Relaxed structures: Ni2SiO4

In Ni2SiO4, one Si atom in 4 was replaced by Al, Sn or Bi. All runs used one cell of 28 atoms, in which the atoms and the lattice relaxed.

Al substituting for Si in Ni2SiO4 (Fd-3m), 1 in 4, spin-polarized, relaxed in PBEsol (VASP):
{"group": "P-4m2", "cell": {"a": 5.666, "c": 8.079}, "sites": [["Al", "1d", 0, 0, 0.5], ["Ni", "4j", 0, 0.2504, 0.1243], ["Ni", "4k", 0.2491, 0.5, 0.3735], ["O", "4j", 0, 0.2579, 0.37], ["O", "4j", 0, 0.2604, 0.8686], ["O", "4k", 0.2409, 0.5, 0.6295], ["O", "4k", 0.2604, 0.5, 0.1184], ["Si", "1b", 0.5, 0.5, 0], ["Si", "2g", 0, 0.5, 0.7497]]}

Sn substituting for Si in Ni2SiO4 (Fd-3m), 1 in 4, spin-polarized, relaxed in PBEsol (VASP):
{"group": "P-4m2", "cell": {"a": 5.754, "c": 8.164}, "sites": [["Ni", "4j", 0, 0.2534, 0.1164], ["Ni", "4k", 0.2576, 0.5, 0.3687], ["O", "4j", 0, 0.2607, 0.8653], ["O", "4j", 0, 0.2752, 0.3554], ["O", "4k", 0.234, 0.5, 0.6273], ["O", "4k", 0.2619, 0.5, 0.1158], ["Si", "1b", 0.5, 0.5, 0], ["Si", "2g", 0, 0.5, 0.7491], ["Sn", "1d", 0, 0, 0.5]]}
